Relaxed structures from a DFT study of a vacancy on O's site in SnO2 (P42/mnm)

They can include metastable forms, forms that only their symmetry keeps from distorting, and reference structures, such as a clean host or a free molecule. Many lattices were held, and may come from another functional.

A supercell with the defect (47 O and 24 Sn atoms, charge +2), relaxed in r2SCAN:
71
Lattice="9.5296 0 0 0 9.5296 0 0 0 9.6208" pbc="T T T"
O 6.232 1.432 0
O 3.216 3.216 0
O 8.044 3.33 -0.001
Sn 4.759 4.759 0
Sn 9.515 4.767 0
O 1.432 6.232 -0.001
O 6.196 6.196 -0.001
O 3.33 8.044 -0.001
O 7.987 7.988 -0.001
Sn 9.367 9.367 -0.001
Sn 4.767 9.515 0
O 8.685 0.976 1.546
O 0.976 8.686 1.546
O 3.771 0.923 1.576
Sn 7.14 2.389 1.598
O 0.923 3.772 1.576
O 5.631 3.803 1.602
O 3.802 5.631 1.601
O 8.601 5.674 1.606
Sn 2.388 7.14 1.598
Sn 7.103 7.104 1.621
O 5.673 8.601 1.606
Sn 2.504 2.505 1.742
Sn 0.017 0.016 3.197
O 6.225 1.439 3.19
O 1.478 1.478 3.183
O 8.07 3.294 3.198
Sn 4.801 4.801 3.228
Sn 9.515 4.758 3.211
O 1.438 6.226 3.19
O 6.237 6.237 3.231
O 3.294 8.07 3.198
O 8.091 8.091 3.165
Sn 4.758 9.516 3.211
O 3.353 3.353 3.302
O 3.831 0.92 4.81
O 8.629 0.938 4.81
Sn 2.364 2.365 4.81
Sn 7.141 2.371 4.81
O 0.92 3.832 4.81
O 5.724 3.857 4.81
O 3.857 5.724 4.81
O 8.608 5.703 4.81
Sn 2.371 7.141 4.81
Sn 7.196 7.196 4.81
O 0.938 8.629 4.81
O 5.702 8.608 4.81
O 3.353 3.353 6.318
Sn 0.016 0.016 6.422
O 6.226 1.438 6.429
O 1.478 1.478 6.437
O 8.07 3.294 6.421
Sn 4.801 4.801 6.392
Sn 9.515 4.758 6.409
O 1.439 6.225 6.429
O 6.237 6.237 6.388
O 3.294 8.07 6.421
Sn 4.758 9.516 6.409
O 8.091 8.091 6.455
Sn 2.504 2.504 7.878
O 3.771 0.924 8.043
Sn 7.14 2.389 8.021
O 0.923 3.771 8.044
O 5.631 3.802 8.018
O 3.803 5.632 8.018
O 8.601 5.673 8.014
Sn 2.388 7.14 8.021
Sn 7.103 7.103 7.998
O 5.673 8.601 8.014
O 8.685 0.976 8.073
O 0.976 8.685 8.073

A supercell with the defect (127 O and 64 Sn atoms, charge +2), relaxed in r2SCAN:
191
Lattice="-9.5296 -9.5296 0 9.5296 -9.5296 0 0 -9.5296 12.8278" pbc="T T T"
O -1.455 -15.736 0
Sn -4.762 -14.291 0
Sn -0.003 -14.287 0
O 1.471 -12.868 0
O -3.302 -12.832 0
O -6.207 -10.984 0
O -1.461 -10.99 0
O 3.318 -11.016 0
Sn -4.757 -9.533 0
Sn 0 -9.53 0
Sn 4.761 -9.538 0
O -3.338 -8.059 0
O 1.456 -8.074 0
O 6.266 -8.109 0
O -6.329 -6.33 0
O -1.487 -6.212 0
O 3.311 -6.218 0
Sn -4.78 -4.78 0
Sn -0.008 -4.768 0
O -3.34 -3.34 0
O 1.421 -3.263 0
O -1.537 -1.537 0
Sn -0.159 -0.159 0
O -0.828 -18.074 1.548
O -8.545 -10.358 1.548
Sn -2.382 -16.663 1.598
O 0.925 -15.295 1.583
O -3.836 -15.218 1.597
O -5.688 -13.365 1.597
O -0.906 -13.381 1.61
O 3.8 -13.435 1.607
Sn 7.102 -11.957 1.623
Sn -7.133 -11.912 1.598
Sn -2.38 -11.909 1.604
Sn 2.377 -11.917 1.605
O 0.921 -10.465 1.599
O 5.686 -10.473 1.6
O -3.852 -10.436 1.61
O -5.765 -8.604 1.584
O -0.935 -8.608 1.599
O 3.849 -8.605 1.597
Sn -2.388 -7.152 1.605
Sn 2.384 -7.146 1.593
O -3.906 -5.73 1.608
O 0.924 -5.681 1.597
O -0.943 -3.843 1.6
Sn 2.5 -16.559 1.772
Sn 0.02 -19.039 3.207
O -3.272 -17.624 3.189
O 1.486 -17.573 3.227
O -1.441 -15.765 3.2
Sn -4.761 -14.29 3.2
Sn -0.003 -14.301 3.222
Sn 4.794 -14.265 3.242
O 1.469 -12.867 3.204
O -8.094 -12.802 3.189
O -3.304 -12.834 3.197
O 6.228 -12.832 3.232
O -6.236 -10.97 3.2
O -1.458 -10.987 3.201
O 3.318 -11.006 3.201
O 8.088 -10.971 3.171
Sn -4.772 -9.533 3.222
Sn 0 -9.53 3.201
Sn 4.768 -9.532 3.201
O -3.337 -8.061 3.204
O 1.457 -8.073 3.188
O -1.477 -6.212 3.2
O 3.313 -6.216 3.185
Sn -0.002 -4.762 3.2
O 3.349 -15.71 3.333
O 0.934 -19.965 4.804
O -0.906 -18.124 4.804
O 3.834 -18.132 4.823
Sn -2.379 -16.678 4.81
O -3.83 -15.216 4.795
O 0.927 -15.225 4.823
O 5.706 -15.207 4.831
O -5.686 -13.359 4.795
O -0.925 -13.371 4.814
O 3.853 -13.352 4.831
O 8.608 -13.356 4.8
Sn -7.149 -11.908 4.809
Sn -2.381 -11.91 4.806
Sn 2.381 -11.913 4.813
Sn 7.174 -11.885 4.82
O -3.842 -10.454 4.814
O 0.924 -10.459 4.8
O 5.703 -10.452 4.8
O -0.93 -8.605 4.8
O 3.848 -8.603 4.796
Sn -2.384 -7.148 4.813
Sn 2.389 -7.141 4.775
O 0.927 -5.682 4.796
Sn 2.378 -16.681 4.892
O 1.454 -22.363 6.408
O -1.447 -20.506 6.422
O 3.303 -20.51 6.414
Sn 0.002 -19.057 6.425
O -3.304 -17.606 6.409
O -1.451 -15.756 6.414
O -6.214 -15.743 6.373
Sn -4.752 -14.281 6.396
Sn -0.004 -14.29 6.425
Sn 4.777 -14.281 6.432
O -3.295 -12.824 6.414
O 1.454 -12.833 6.419
O 6.235 -12.824 6.414
O -1.447 -10.976 6.405
O 3.303 -10.98 6.414
Sn -4.761 -9.533 6.425
Sn 0.002 -9.527 6.403
Sn 4.768 -9.533 6.403
O -3.303 -8.076 6.419
O 1.455 -8.075 6.369
O -1.451 -6.226 6.414
Sn -0.003 -4.761 6.403
O 1.455 -17.605 6.459
O 3.316 -15.743 6.455
Sn -7.151 -16.681 7.936
O -0.925 -22.9 8.014
Sn -2.381 -21.44 8.022
Sn 2.382 -21.443 8.015
O -3.841 -19.984 8.014
O 0.924 -19.989 8.028
O -5.696 -18.132 8.005
O -0.93 -18.135 8.028
O 3.848 -18.132 8.032
Sn -2.384 -16.678 8.015
Sn 7.15 -16.678 8.018
O -8.602 -15.226 8.005
O -3.823 -15.207 7.997
O 0.926 -15.211 8.032
O 5.7 -15.216 8.033
O -5.677 -13.353 7.997
O -0.922 -13.356 8.027
O 3.843 -13.359 8.033
Sn -2.355 -11.885 8.008
Sn 2.381 -11.908 8.018
O -3.827 -10.451 8.027
O 0.934 -10.436 8.023
O -0.906 -8.595 8.023
Sn 2.389 -16.67 8.053
O -6.18 -15.71 9.494
Sn -0.003 -23.831 9.606
O -3.304 -22.364 9.631
O 1.469 -22.397 9.624
O -1.458 -20.517 9.627
O 3.318 -20.536 9.627
Sn -4.771 -19.063 9.606
Sn 0 -19.059 9.627
Sn 4.768 -19.061 9.627
O -8.044 -17.573 9.601
O -3.337 -17.591 9.624
O 1.457 -17.602 9.64
O 6.257 -17.624 9.639
O 8.088 -15.765 9.628
O -1.477 -15.741 9.627
O 3.313 -15.745 9.643
Sn -4.736 -14.266 9.586
Sn -0.003 -14.291 9.627
Sn 4.769 -14.29 9.628
O -3.302 -12.832 9.596
O 1.435 -12.802 9.639
O 3.294 -10.97 9.628
Sn 0.02 -9.509 9.621
O -1.442 -10.971 9.657
Sn -7.029 -16.559 11.056
O 0.926 -24.825 11.244
O 3.8 -22.965 11.22
O -0.906 -22.911 11.218
Sn -2.38 -21.439 11.224
Sn 2.378 -21.447 11.222
O -3.852 -19.965 11.218
O 0.921 -19.994 11.229
O 5.686 -20.003 11.228
O -5.765 -18.133 11.244
O -0.935 -18.138 11.229
O 3.849 -18.135 11.231
Sn -2.387 -16.682 11.222
Sn 2.384 -16.675 11.235
Sn 7.147 -16.663 11.23
O -3.905 -15.26 11.22
O 0.924 -15.21 11.231
O 5.693 -15.218 11.231
O -0.944 -13.373 11.228
O 3.842 -13.365 11.231
Sn -2.428 -11.957 11.205
Sn 2.396 -11.911 11.23
O 8.701 -18.074 11.28
O 0.984 -10.358 11.28

A supercell with the defect (47 O and 24 Sn atoms, charge +2), relaxed in HSE06:
71
Lattice="9.5124 0 0 0 9.5124 0 0 0 9.5805" pbc="T T T"
O 6.224 1.436 0
O 3.209 3.21 0
O 8.036 3.323 0
Sn 4.757 4.758 0
Sn 9.504 4.761 0
O 1.436 6.224 0
O 6.19 6.191 0
O 3.323 8.036 0
O 7.973 7.973 0
Sn 9.345 9.345 0
Sn 4.761 9.504 0
O 8.672 0.972 1.538
O 0.972 8.672 1.539
O 3.768 0.929 1.571
Sn 7.132 2.388 1.592
O 0.929 3.769 1.572
O 5.625 3.803 1.595
O 3.802 5.625 1.595
O 8.591 5.665 1.6
Sn 2.388 7.132 1.592
Sn 7.093 7.094 1.617
O 5.665 8.591 1.6
Sn 2.511 2.511 1.741
Sn 0.021 0.021 3.184
O 6.218 1.444 3.178
O 1.482 1.482 3.166
O 8.06 3.292 3.185
Sn 4.799 4.799 3.215
Sn 9.503 4.754 3.198
O 1.443 6.219 3.178
O 6.231 6.231 3.218
O 3.291 8.06 3.185
O 8.08 8.08 3.153
Sn 4.754 9.504 3.197
O 3.352 3.352 3.293
O 3.828 0.921 4.79
O 8.62 0.939 4.79
Sn 2.361 2.362 4.79
Sn 7.134 2.372 4.79
O 0.921 3.828 4.79
O 5.72 3.858 4.79
O 3.858 5.72 4.79
O 8.598 5.696 4.79
Sn 2.372 7.134 4.79
Sn 7.188 7.189 4.79
O 0.939 8.62 4.79
O 5.696 8.598 4.79
O 3.352 3.353 6.288
Sn 0.021 0.021 6.397
O 6.219 1.443 6.402
O 1.482 1.482 6.414
O 8.06 3.292 6.396
Sn 4.799 4.799 6.365
Sn 9.503 4.754 6.383
O 1.443 6.218 6.402
O 6.231 6.231 6.362
O 3.291 8.06 6.396
O 8.08 8.08 6.428
Sn 4.754 9.504 6.383
Sn 2.511 2.511 7.84
O 3.769 0.929 8.009
O 8.673 0.972 8.042
Sn 7.132 2.388 7.988
O 0.929 3.769 8.01
O 5.625 3.802 7.986
O 3.803 5.626 7.986
O 8.591 5.665 7.981
Sn 2.388 7.132 7.988
Sn 7.093 7.093 7.964
O 5.665 8.592 7.981
O 0.972 8.672 8.042

A supercell with the defect (47 O and 24 Sn atoms, charge +2), relaxed in PBEsol:
71
Lattice="9.5435 0 0 0 9.5435 0 0 0 9.6478" pbc="T T T"
O 6.249 1.438 0
O 3.223 3.224 0
O 8.054 3.342 0
Sn 4.77 4.77 0
Sn 9.534 4.778 0
O 1.438 6.25 0
O 6.211 6.211 0
O 8.002 8.002 0
O 3.342 8.054 0
Sn 9.386 9.387 0
Sn 4.778 9.535 0
O 3.78 0.925 1.582
O 8.709 0.987 1.551
Sn 7.155 2.397 1.603
O 0.925 3.782 1.582
O 5.637 3.81 1.607
O 3.809 5.637 1.607
O 8.62 5.685 1.611
Sn 7.117 7.118 1.627
Sn 2.396 7.155 1.603
O 5.684 8.621 1.611
O 0.987 8.71 1.551
Sn 2.514 2.515 1.748
Sn 0.021 0.021 3.205
O 6.242 1.446 3.2
O 1.486 1.487 3.191
O 8.083 3.302 3.208
Sn 4.813 4.813 3.237
Sn 9.534 4.769 3.22
O 1.444 6.243 3.2
O 6.253 6.253 3.242
O 3.302 8.083 3.208
O 8.106 8.106 3.173
Sn 4.769 9.534 3.22
O 3.36 3.36 3.315
O 3.843 0.924 4.824
O 8.649 0.943 4.824
Sn 2.369 2.369 4.824
Sn 7.155 2.378 4.824
O 0.923 3.843 4.824
O 5.736 3.87 4.824
O 3.87 5.736 4.824
O 8.627 5.714 4.824
Sn 2.378 7.156 4.824
Sn 7.213 7.214 4.824
O 0.942 8.65 4.824
O 5.714 8.627 4.824
O 3.36 3.36 6.333
Sn 0.021 0.021 6.443
O 6.243 1.445 6.448
O 8.083 3.302 6.44
Sn 4.813 4.813 6.411
Sn 9.534 4.769 6.428
O 1.446 6.242 6.448
O 6.253 6.253 6.406
O 3.302 8.083 6.44
Sn 4.769 9.534 6.428
O 1.486 1.487 6.457
O 8.106 8.106 6.475
Sn 2.515 2.514 7.9
Sn 7.155 2.396 8.045
O 5.637 3.809 8.041
O 3.81 5.637 8.041
O 8.621 5.684 8.037
Sn 7.118 7.118 8.021
Sn 2.396 7.155 8.045
O 5.684 8.62 8.037
O 3.781 0.925 8.066
O 8.71 0.987 8.097
O 0.925 3.78 8.066
O 0.986 8.709 8.097
